Relaxed structures: Al5N3As2

In Al5N3As2, a fraction x of the Al atoms was replaced by Ga. Every composition used one cell of 10 atoms with 5 of these sites, and the atoms and the lattice relaxed.

Al2Ga3N3As2 (C2), relaxed in PBEsol (VASP):
{"group": "C2", "cell": {"a": 10.788, "b": 4.912, "c": 7.717, "beta": 134.19}, "sites": [["Al", "4c", 0.1284, 0.0588, 0.4471], ["As", "4c", 0.089, 0.347, 0.8932], ["Ga", "2a", 0, 0.7001, 0], ["Ga", "4c", 0.1872, 0.5937, 0.7452], ["N", "2b", 0, 0.8574, 0.5], ["N", "4c", 0.2093, 0.8467, 0.331]]}

Al2Ga3N3As2 (C2), relaxed in r2SCAN (VASP):
{"group": "C2", "cell": {"a": 10.821, "b": 4.909, "c": 7.718, "beta": 134.14}, "sites": [["Al", "4c", 0.1275, 0.0603, 0.4452], ["As", "4c", 0.0899, 0.3466, 0.8925], ["Ga", "2a", 0, 0.6943, 0], ["Ga", "4c", 0.1876, 0.5949, 0.7461], ["N", "2b", 0, 0.8594, 0.5], ["N", "4c", 0.2092, 0.8464, 0.3317]]}

AlGa4N3As2 (P1), relaxed in HSE06 (VASP):
10
Lattice="5.4394 -2.4764 0.0031 5.4311 2.4583 -0.0144 -5.4408 -0.0107 5.5574" pbc="T T T"
Ga 5.41 0.949 -0.004
As 3.869 -0.771 0.596
Ga 2.016 0.457 1.395
N 0.466 -0.726 1.805
Al -1.036 0.29 2.462
N 2.757 1.716 2.749
Ga 6.476 0.291 3.106
N 4.922 -0.804 3.737
Ga 3.421 0.442 4.13
As 1.565 -0.749 4.972

AlGa4N3As2 (P1), relaxed in PBEsol (VASP):
10
Lattice="5.4313 -2.474 -0.0008 5.4248 2.4598 -0.0169 -5.4368 -0.0112 5.5607" pbc="T T T"
Ga 5.404 0.965 -0.007
As 3.872 -0.768 0.589
Ga 2.012 0.455 1.395
N 0.467 -0.73 1.809
Al -1.037 0.286 2.47
N 2.749 1.718 2.745
Ga 6.468 0.29 3.099
N 4.913 -0.799 3.732
Ga 3.412 0.443 4.126
As 1.553 -0.747 4.972
